Relaxed structures: WMoN2

The amount of O in WMoN2 was varied, by putting it in place of one N atom in cells of 32 and 8 atoms. In each cell the atoms and the lattice relaxed.

O substituting for N in WMoN2 (P63/mmc), 6.25% O, relaxed in PBEsol (VASP):
{"group": "P3m1", "cell": {"a": 5.684, "c": 11.418}, "sites": [["Mo", "1b", "1/3", "2/3", 0.4991], ["Mo", "1b", "1/3", "2/3", 0.9976], ["Mo", "3d", 0.333, 0.1665, 0.0005], ["Mo", "3d", 0.3422, 0.1711, 0.5056], ["N", "1a", 0, 0, 0.1304], ["N", "1c", "2/3", "1/3", 0.628], ["N", "1c", "2/3", "1/3", 0.8691], ["N", "3d", 0.1663, 0.3327, 0.6306], ["N", "3d", 0.1668, 0.3337, 0.8701], ["N", "3d", 0.5005, 0.001, 0.369], ["N", "3d", 0.5007, 0.0014, 0.1293], ["O", "1a", 0, 0, 0.3643], ["W", "1b", "1/3", "2/3", 0.2493], ["W", "1b", "1/3", "2/3", 0.7498], ["W", "3d", 0.3326, 0.1663, 0.7512], ["W", "3d", 0.3383, 0.1692, 0.2481]]}

O substituting for N in WMoN2 (P63/mmc), 25% O, relaxed in PBEsol (VASP):
8
Lattice="2.8309 0 0 -1.4155 2.4516 0 0 0 13.0525" pbc="T T T"
N 0 1.634 1.412
W 0 0 2.758
O 0 1.634 3.996
Mo 0 0 7.321
N 1.415 0.817 8.707
W 0 0 10.108
N 1.415 0.817 11.481
Mo 0 0 12.952
